Relaxed structures: CdHg7S3Te5

In CdHg7S3Te5, one Te atom in 10 (site 1 of 5) was replaced by P, Cl or Bi. All runs used one cell of 32 atoms, in which the atoms and the lattice relaxed.

CdHg7S3Te5 (P1), relaxed in r2SCAN (our DFT code):
32
Lattice="-7.4381 2.2373 0.0252 -0.0009 8.9461 0.0025 -4.6824 -2.2403 -15.1807" pbc="T T T"
Te -9.567 0.001 -14.822
Te -9.567 4.474 -14.821
Hg -8.887 2.236 -13.24
Hg -8.888 6.709 -13.239
Te -6.086 2.229 -12.963
Te -6.087 6.702 -12.962
Hg -5.48 -0.01 -11.343
Hg -5.48 4.463 -11.342
Te -10.141 2.236 -10.737
Te -10.142 6.709 -10.736
Hg -9.442 4.471 -9.177
Hg -9.442 8.944 -9.176
Te -6.641 -0.001 -8.763
Te -6.641 4.472 -8.762
Hg -5.756 2.235 -7.257
Hg -5.757 6.708 -7.256
S -3.208 2.235 -6.933
S -3.208 6.708 -6.932
Hg -2.43 -0.003 -5.779
Hg -2.43 4.47 -5.778
S -7.373 2.237 -5.159
S -7.373 6.71 -5.158
Hg -6.912 4.472 -3.857
Hg -6.912 8.945 -3.856
Te -4.08 4.475 -3.478
Te -4.08 8.948 -3.476
Hg -3.294 2.237 -1.96
Hg -3.294 6.71 -1.959
S -0.73 2.238 -1.596
S -0.73 6.711 -1.595
Cd -0.193 0 -0.392
Cd -0.193 4.473 -0.391

CdHg7S3Te5 (P1), relaxed in PBEsol (our DFT code):
32
Lattice="-7.3653 2.2152 0.0211 -0.0018 8.8549 0.0033 -4.6445 -2.2183 -15.055" pbc="T T T"
Te -9.48 0.001 -14.702
Te -9.481 4.428 -14.7
Hg -8.804 2.213 -13.136
Hg -8.805 6.641 -13.134
Te -6.03 2.206 -12.857
Te -6.031 6.634 -12.855
Hg -5.419 -0.01 -11.254
Hg -5.42 4.418 -11.252
Te -10.043 2.213 -10.652
Te -10.044 6.64 -10.65
Hg -9.358 4.425 -9.095
Hg -9.358 8.852 -9.093
Te -6.58 -0.001 -8.702
Te -6.581 4.426 -8.7
Hg -5.718 2.211 -7.198
Hg -5.719 6.639 -7.197
S -3.189 2.212 -6.873
S -3.19 6.64 -6.872
Hg -2.417 -0.003 -5.733
Hg -2.418 4.424 -5.732
S -7.305 2.215 -5.122
S -7.306 6.642 -5.12
Hg -6.847 4.427 -3.83
Hg -6.848 8.854 -3.828
Te -4.045 4.429 -3.446
Te -4.046 8.857 -3.444
Hg -3.254 2.214 -1.943
Hg -3.255 6.641 -1.942
S -0.72 2.215 -1.585
S -0.721 6.642 -1.583
Cd -0.19 0 -0.384
Cd -0.191 4.428 -0.382

CdHg7S3Te5 (P1), relaxed in r2SCAN+SOC (our DFT code):
32
Lattice="-7.4111 2.2322 0.0255 -0.0007 8.9263 0.0025 -4.6648 -2.2355 -15.1274" pbc="T T T"
Te -9.525 0 -14.764
Te -9.526 4.463 -14.763
Hg -8.85 2.23 -13.193
Hg -8.85 6.693 -13.192
Te -6.06 2.225 -12.906
Te -6.06 6.688 -12.905
Hg -5.452 -0.009 -11.298
Hg -5.453 4.454 -11.297
Te -10.098 2.231 -10.697
Te -10.099 6.694 -10.696
Hg -9.406 4.461 -9.143
Hg -9.406 8.924 -9.142
Te -6.614 -0.001 -8.731
Te -6.615 4.462 -8.729
Hg -5.737 2.23 -7.231
Hg -5.737 6.693 -7.23
S -3.197 2.23 -6.91
S -3.197 6.694 -6.909
Hg -2.424 -0.003 -5.762
Hg -2.424 4.46 -5.761
S -7.349 2.232 -5.142
S -7.35 6.695 -5.141
Hg -6.89 4.462 -3.85
Hg -6.89 8.925 -3.848
Te -4.068 4.465 -3.466
Te -4.068 8.928 -3.464
Hg -3.287 2.232 -1.957
Hg -3.288 6.695 -1.956
S -0.732 2.232 -1.6
S -0.732 6.696 -1.598
Cd -0.195 0 -0.394
Cd -0.196 4.463 -0.392

P substituting for Te (site 1 of 5) in CdHg7S3Te5 (P1), 1 in 10, relaxed in r2SCAN (our DFT code):
32
Lattice="-7.3782 2.2027 0.012 0.0075 8.8356 0.0004 -4.6739 -2.2136 -15.1207" pbc="T T T"
Te -9.474 0.065 -14.714
Te -9.463 4.339 -14.684
Hg -8.869 6.633 -13.17
Hg -8.931 2.182 -12.851
Te -6.083 2.155 -12.879
Te -6.047 6.668 -12.871
Hg -5.404 4.399 -11.328
Hg -5.154 0.012 -11.24
P -10.109 2.203 -10.707
Te -10.046 6.61 -10.648
Hg -9.458 4.133 -9.324
Hg -9.481 9.086 -9.342
Te -6.67 -0.012 -8.815
Te -6.665 4.428 -8.784
Hg -5.744 2.188 -7.322
Hg -5.755 6.645 -7.243
S -3.2 2.195 -6.992
S -3.202 6.636 -6.998
Hg -2.428 4.414 -5.879
Hg -2.472 -0.005 -5.765
S -7.34 2.204 -5.184
S -7.337 6.621 -5.156
Hg -6.848 4.389 -3.85
Hg -6.865 8.847 -3.87
Te -4.022 4.423 -3.51
Te -4.042 8.831 -3.424
Hg -3.248 2.238 -1.929
Hg -3.254 6.597 -1.906
S -0.693 2.21 -1.572
S -0.69 6.623 -1.567
Cd -0.17 -0.007 -0.331
Cd -0.152 4.42 -0.333

P substituting for Te (site 1 of 5) in CdHg7S3Te5 (P1), 1 in 10, relaxed in PBEsol (our DFT code):
32
Lattice="-7.3066 2.1809 0.0085 0.006 8.7435 0.0012 -4.6353 -2.1911 -14.9936" pbc="T T T"
Te -9.39 0.072 -14.589
Te -9.378 4.29 -14.562
Hg -8.777 6.564 -13.071
Te -6.03 2.128 -12.774
Te -5.989 6.6 -12.764
Hg -8.846 2.164 -12.749
Hg -5.347 4.349 -11.239
Hg -5.11 0.01 -11.148
P -10.012 2.181 -10.613
Te -9.947 6.544 -10.568
Hg -9.383 8.981 -9.255
Hg -9.372 4.107 -9.239
Te -6.608 -0.009 -8.749
Te -6.605 4.376 -8.724
Hg -5.705 2.167 -7.244
Hg -5.714 6.569 -7.194
S -3.181 2.173 -6.932
S -3.184 6.566 -6.94
Hg -2.422 4.37 -5.815
Hg -2.462 -0.007 -5.724
S -7.277 2.181 -5.144
S -7.272 6.554 -5.124
Hg -6.792 4.351 -3.828
Hg -6.796 8.751 -3.839
Te -3.993 4.377 -3.474
Te -4.006 8.74 -3.391
Hg -3.21 2.214 -1.905
Hg -3.215 6.529 -1.888
S -0.685 2.188 -1.563
S -0.683 6.554 -1.557
Cd -0.165 -0.007 -0.328
Cd -0.15 4.374 -0.326

P substituting for Te (site 1 of 5) in CdHg7S3Te5 (P1), 1 in 10, relaxed in BEEF-vdW (VASP):
32
Lattice="-7.5426 2.2498 0.0074 0.0111 9.0362 -0.0001 -4.7891 -2.2648 -15.52" pbc="T T T"
Te -9.699 0.073 -15.106
Te -9.685 4.424 -15.074
Hg -9.081 6.782 -13.538
Hg -9.132 2.226 -13.174
Te -6.218 2.201 -13.237
Te -6.187 6.82 -13.228
Hg -5.52 4.498 -11.649
Hg -5.282 0.009 -11.545
P -10.342 2.252 -10.987
Te -10.267 6.756 -10.948
Hg -9.676 4.225 -9.566
Hg -9.718 9.284 -9.588
Te -6.829 -0.014 -9.063
Te -6.812 4.532 -9.04
Hg -5.877 2.239 -7.546
Hg -5.899 6.798 -7.442
S -3.275 2.244 -7.178
S -3.281 6.788 -7.183
Hg -2.483 4.514 -6.024
Hg -2.543 -0.007 -5.893
S -7.508 2.253 -5.33
S -7.5 6.768 -5.289
Hg -7.021 9.055 -3.975
Hg -7 4.475 -3.942
Te -4.108 4.524 -3.6
Te -4.133 9.031 -3.502
Hg -3.319 2.292 -1.98
Hg -3.324 6.743 -1.954
S -0.702 2.257 -1.597
S -0.696 6.773 -1.595
Cd -0.167 -0.012 -0.335
Cd -0.142 4.52 -0.347

P substituting for Te (site 1 of 5) in CdHg7S3Te5 (P1), 1 in 10, relaxed in HSE06 (our DFT code):
32
Lattice="-7.3358 2.2061 0.0277 0.0078 8.8508 -0.0012 -4.6141 -2.215 -15.0845" pbc="T T T"
Te -9.364 0.069 -14.648
Te -9.357 4.338 -14.615
Hg -8.787 6.643 -13.135
Hg -8.831 2.18 -12.78
Te -5.998 2.17 -12.846
Te -5.97 6.679 -12.841
Hg -5.309 4.417 -11.321
Hg -5.096 0.014 -11.242
P -10.019 2.207 -10.651
Te -9.939 6.62 -10.608
Hg -9.42 4.144 -9.26
Hg -9.468 9.095 -9.277
Te -6.619 -0.008 -8.813
Te -6.604 4.439 -8.786
Hg -5.706 2.197 -7.372
Hg -5.75 6.663 -7.275
S -3.174 2.2 -6.956
S -3.191 6.649 -6.963
Hg -2.413 4.428 -5.846
Hg -2.457 -0.007 -5.713
S -7.285 2.208 -5.169
S -7.284 6.632 -5.133
Hg -6.814 8.87 -3.863
Hg -6.795 4.39 -3.832
Te -3.989 4.432 -3.483
Te -4.013 8.844 -3.391
Hg -3.236 2.246 -1.909
Hg -3.245 6.605 -1.879
S -0.683 2.212 -1.576
S -0.681 6.636 -1.574
Cd -0.144 -0.008 -0.33
Cd -0.129 4.43 -0.339

Cl substituting for Te (site 1 of 5) in CdHg7S3Te5 (P1), 1 in 10, relaxed in r2SCAN (our DFT code):
32
Lattice="-7.4197 2.2448 0.0051 0 8.979 -0.0027 -4.7101 -2.2402 -15.2276" pbc="T T T"
Te -9.564 -0.044 -14.871
Te -9.588 4.505 -14.803
Hg -8.861 2.205 -13.401
Hg -8.74 6.734 -13.304
Te -6.089 2.259 -12.972
Te -5.961 6.729 -13.033
Hg -5.58 -0.017 -11.414
Hg -5.593 4.508 -11.341
Cl -10.099 2.255 -10.855
Te -10.172 6.764 -10.877
Hg -9.467 4.714 -9.155
Hg -9.281 8.786 -9.165
Te -6.536 0.106 -8.817
Te -6.704 4.372 -8.799
Hg -5.876 6.696 -7.432
S -3.284 6.749 -7.077
Hg -5.743 2.282 -7.013
S -3.223 2.224 -6.94
Hg -2.516 -0.081 -5.815
Hg -2.499 4.573 -5.781
S -7.398 6.753 -5.257
S -7.439 2.235 -5.122
Hg -6.964 4.549 -3.955
Hg -6.899 8.928 -3.898
Te -4.109 4.502 -3.477
Te -4.074 8.975 -3.443
Hg -3.251 2.27 -1.999
Hg -3.305 6.718 -1.943
S -0.698 2.273 -1.586
S -0.732 6.725 -1.579
Cd -0.153 0.006 -0.491
Cd -0.196 4.504 -0.381

Cl substituting for Te (site 1 of 5) in CdHg7S3Te5 (P1), 1 in 10, relaxed in PBEsol (our DFT code):
32
Lattice="-7.3482 2.2167 -0.0048 0.007 8.8899 -0.007 -4.6854 -2.2142 -15.073" pbc="T T T"
Te -9.492 -0.039 -14.717
Te -9.509 4.459 -14.658
Hg -8.802 2.187 -13.243
Hg -8.661 6.67 -13.186
Te -5.905 6.666 -12.906
Te -6.045 2.238 -12.85
Hg -5.501 -0.005 -11.302
Hg -5.492 4.458 -11.25
Te -10.062 6.673 -10.772
Cl -10.031 2.225 -10.74
Hg -9.384 4.613 -9.064
Hg -9.24 8.714 -9.086
Te -6.51 0.085 -8.741
Te -6.636 4.353 -8.736
Hg -5.825 6.636 -7.325
Hg -5.741 2.252 -7.029
S -3.266 6.694 -6.985
S -3.228 2.202 -6.868
Hg -2.494 4.507 -5.756
Hg -2.506 -0.055 -5.734
S -7.344 6.681 -5.206
S -7.376 2.214 -5.09
Hg -6.873 4.489 -3.927
Hg -6.836 8.849 -3.889
Te -4.064 4.454 -3.442
Te -4.046 8.89 -3.392
Hg -3.209 2.251 -1.967
Hg -3.257 6.648 -1.929
S -0.685 2.251 -1.579
S -0.717 6.662 -1.575
Cd -0.149 0.008 -0.48
Cd -0.183 4.462 -0.383

Cl substituting for Te (site 1 of 5) in CdHg7S3Te5 (P1), 1 in 10, relaxed in BEEF-vdW (VASP):
32
Lattice="-7.5963 2.2988 0.0041 -0.002 9.1885 -0.0028 -4.8236 -2.2914 -15.6379" pbc="T T T"
Te -9.81 -0.071 -15.282
Te -9.826 4.626 -15.221
Hg -9.069 2.253 -13.829
Hg -8.951 6.88 -13.636
Te -6.108 6.879 -13.392
Te -6.241 2.317 -13.333
Hg -5.723 -0.018 -11.737
Hg -5.771 4.613 -11.634
Cl -10.336 2.317 -11.172
Te -10.437 6.932 -11.164
Hg -9.712 4.831 -9.411
Hg -9.484 8.987 -9.414
Te -6.676 0.138 -9.063
Te -6.878 4.444 -9.022
Hg -6.032 6.856 -7.714
S -3.356 6.898 -7.278
Hg -5.843 2.336 -7.144
S -3.277 2.284 -7.113
Hg -2.563 -0.102 -5.991
Hg -2.539 4.716 -5.877
S -7.556 6.918 -5.408
S -7.604 2.287 -5.247
Hg -7.155 4.676 -4.049
Hg -7.046 9.12 -3.963
Te -4.218 4.604 -3.564
Te -4.153 9.189 -3.557
Hg -3.341 2.32 -2.044
Hg -3.397 6.882 -2.008
S -0.719 2.327 -1.613
S -0.755 6.882 -1.607
Cd -0.162 0.008 -0.505
Cd -0.204 4.611 -0.378

Cl substituting for Te (site 1 of 5) in CdHg7S3Te5 (P1), 1 in 10, relaxed in HSE06 (our DFT code):
32
Lattice="-7.4096 2.25 -0.0054 -0.0093 8.969 0.0048 -4.7252 -2.2455 -15.303" pbc="T T T"
Te -9.568 -0.027 -14.934
Te -9.587 4.501 -14.906
Hg -8.849 2.229 -13.482
Hg -8.795 6.726 -13.388
Te -6.019 6.72 -13.072
Te -6.091 2.258 -13.029
Hg -5.564 -0.012 -11.482
Hg -5.561 4.501 -11.417
Cl -10.117 2.255 -10.957
Te -10.16 6.746 -10.919
Hg -9.451 4.707 -9.178
Hg -9.332 8.76 -9.177
Te -6.567 0.068 -8.891
Te -6.692 4.424 -8.869
Hg -5.873 6.71 -7.404
Hg -5.815 2.27 -7.192
S -3.284 6.74 -7.064
S -3.268 2.222 -6.995
Hg -2.507 -0.044 -5.824
Hg -2.519 4.522 -5.789
S -7.403 6.741 -5.263
S -7.412 2.243 -5.188
Hg -6.941 4.524 -3.949
Hg -6.913 8.941 -3.92
Te -4.099 4.486 -3.474
Te -4.086 8.964 -3.466
Hg -3.265 2.245 -1.996
Hg -3.29 6.719 -1.975
S -0.712 2.254 -1.591
S -0.728 6.718 -1.589
Cd -0.16 -0.001 -0.444
Cd -0.197 4.489 -0.376

Bi substituting for Te (site 1 of 5) in CdHg7S3Te5 (P1), 1 in 10, relaxed in r2SCAN (our DFT code):
32
Lattice="-7.4255 2.2083 -0.0125 0.0163 8.8875 0.0008 -4.7583 -2.2321 -15.3714" pbc="T T T"
Te -9.633 4.438 -15.072
Te -9.632 -0.011 -15.048
Hg -9.047 2.232 -13.414
Hg -9.023 6.65 -13.436
Te -6.187 2.195 -13.16
Te -6.193 6.591 -13.172
Hg -5.509 -0.064 -11.613
Hg -5.495 4.39 -11.522
Bi -10.2 2.208 -10.883
Te -10.16 6.659 -10.882
Hg -9.404 4.4 -9.291
Hg -9.463 8.914 -9.243
Te -6.643 -0.034 -8.95
Te -6.615 4.489 -8.9
Hg -5.793 2.206 -7.432
Hg -5.746 6.706 -7.3
S -3.238 2.238 -7.022
S -3.199 6.64 -6.955
Hg -2.452 0.028 -5.852
Hg -2.433 4.396 -5.796
S -7.377 2.212 -5.285
S -7.363 6.648 -5.231
Hg -6.894 4.399 -3.928
Hg -6.913 8.895 -3.936
Te -4.08 8.9 -3.551
Te -4.077 4.433 -3.499
Hg -3.277 2.198 -1.989
Hg -3.284 6.689 -2.025
S -0.722 2.213 -1.62
S -0.727 6.667 -1.633
Cd -0.195 -0.013 -0.389
Cd -0.201 4.446 -0.397

Bi substituting for Te (site 1 of 5) in CdHg7S3Te5 (P1), 1 in 10, relaxed in PBEsol (our DFT code):
32
Lattice="-7.3528 2.1847 -0.0201 0.0163 8.7932 0.0005 -4.7274 -2.2078 -15.2458" pbc="T T T"
Te -9.557 4.394 -14.951
Te -9.555 -0.018 -14.929
Hg -8.956 2.202 -13.332
Hg -8.933 6.577 -13.328
Te -6.137 2.177 -13.054
Te -6.138 6.53 -13.064
Hg -5.461 -0.053 -11.512
Hg -5.447 4.351 -11.431
Bi -10.096 2.182 -10.806
Te -10.072 6.586 -10.801
Hg -9.332 4.361 -9.208
Hg -9.37 8.802 -9.173
Te -6.582 -0.032 -8.887
Te -6.564 4.436 -8.84
Hg -5.755 2.182 -7.36
Hg -5.709 6.624 -7.256
S -3.221 2.216 -6.958
S -3.182 6.572 -6.904
Hg -2.441 0.023 -5.81
Hg -2.424 4.36 -5.751
S -7.313 2.189 -5.247
S -7.299 6.578 -5.201
Hg -6.836 4.359 -3.905
Hg -6.846 8.797 -3.911
Te -4.047 4.386 -3.469
Te -4.045 8.804 -3.521
Hg -3.24 2.175 -1.974
Hg -3.248 6.616 -2.004
S -0.715 2.192 -1.609
S -0.722 6.597 -1.624
Cd -0.196 -0.012 -0.383
Cd -0.202 4.402 -0.389

Bi substituting for Te (site 1 of 5) in CdHg7S3Te5 (P1), 1 in 10, relaxed in BEEF-vdW (VASP):
32
Lattice="-7.6014 2.2599 -0.0176 0.0177 9.099 0.0024 -4.8821 -2.2883 -15.7777" pbc="T T T"
Te -9.881 0.005 -15.453
Te -9.88 4.539 -15.478
Hg -9.255 6.816 -13.825
Hg -9.29 2.294 -13.749
Te -6.346 2.239 -13.532
Te -6.357 6.717 -13.548
Hg -5.631 -0.095 -11.985
Hg -5.622 4.47 -11.842
Te -10.401 6.824 -11.19
Bi -10.45 2.256 -11.142
Hg -9.629 4.533 -9.519
Hg -9.68 9.102 -9.453
Te -6.785 -0.035 -9.216
Te -6.769 4.598 -9.15
Hg -5.947 2.258 -7.65
Hg -5.895 6.874 -7.511
S -3.323 2.291 -7.2
S -3.284 6.799 -7.122
Hg -2.522 0.033 -5.974
Hg -2.504 4.495 -5.926
S -7.557 2.263 -5.425
S -7.542 6.803 -5.372
Hg -7.059 4.501 -4.029
Hg -7.082 9.103 -4.042
Te -4.176 4.538 -3.58
Te -4.181 9.114 -3.625
Hg -3.359 6.847 -2.077
Hg -3.35 2.253 -2.036
S -0.739 6.824 -1.666
S -0.734 2.265 -1.648
Cd -0.193 -0.018 -0.402
Cd -0.198 4.554 -0.409

Bi substituting for Te (site 1 of 5) in CdHg7S3Te5 (P1), 1 in 10, relaxed in r2SCAN+SOC (our DFT code):
32
Lattice="-7.4182 2.2095 0.01 0.0151 8.8887 -0.0005 -4.7061 -2.2295 -15.2345" pbc="T T T"
Te -9.566 -0.008 -14.898
Te -9.561 4.44 -14.928
Hg -8.962 2.235 -13.294
Hg -8.957 6.651 -13.307
Te -6.127 2.197 -13.026
Te -6.141 6.612 -13.029
Hg -5.488 -0.05 -11.458
Hg -5.455 4.4 -11.413
Bi -10.154 2.216 -10.773
Te -10.118 6.66 -10.771
Hg -9.358 4.422 -9.19
Hg -9.436 8.9 -9.148
Te -6.632 -0.032 -8.835
Te -6.583 4.483 -8.805
Hg -5.762 2.205 -7.35
Hg -5.723 6.698 -7.223
S -3.215 2.233 -6.961
S -3.188 6.648 -6.894
Hg -2.426 0.028 -5.8
Hg -2.423 4.401 -5.758
S -7.355 2.213 -5.218
S -7.352 6.651 -5.171
Hg -6.884 4.407 -3.88
Hg -6.9 8.895 -3.891
Te -4.07 4.432 -3.469
Te -4.071 8.897 -3.516
Hg -3.271 2.197 -1.971
Hg -3.266 6.685 -2.011
S -0.724 2.214 -1.614
S -0.722 6.668 -1.623
Cd -0.195 -0.008 -0.379
Cd -0.193 4.445 -0.395

Bi substituting for Te (site 1 of 5) in CdHg7S3Te5 (P1), 1 in 10, relaxed in HSE06 (our DFT code):
32
Lattice="-7.4145 2.2115 -0.0044 0.0141 8.8932 0.0001 -4.7331 -2.2311 -15.3579" pbc="T T T"
Te -9.572 -0.017 -15.024
Te -9.572 4.435 -15.043
Hg -8.974 2.224 -13.413
Hg -8.953 6.65 -13.43
Te -6.131 2.206 -13.129
Te -6.141 6.612 -13.139
Hg -5.5 -0.046 -11.571
Hg -5.459 4.412 -11.503
Bi -10.158 2.214 -10.896
Te -10.118 6.664 -10.88
Hg -9.421 4.41 -9.262
Hg -9.475 8.923 -9.231
Te -6.647 -0.016 -8.939
Te -6.618 4.475 -8.902
Hg -5.797 2.215 -7.419
Hg -5.781 6.701 -7.338
S -3.241 2.237 -7.007
S -3.224 6.65 -6.964
Hg -2.461 0.017 -5.834
Hg -2.459 4.42 -5.793
S -7.371 2.214 -5.267
S -7.366 6.655 -5.232
Hg -6.88 4.417 -3.924
Hg -6.89 8.895 -3.933
Te -4.07 4.436 -3.483
Te -4.067 8.897 -3.53
Hg -3.267 2.2 -1.989
Hg -3.266 6.686 -2.012
S -0.715 2.214 -1.623
S -0.714 6.669 -1.634
Cd -0.172 -0.011 -0.38
Cd -0.177 4.447 -0.385
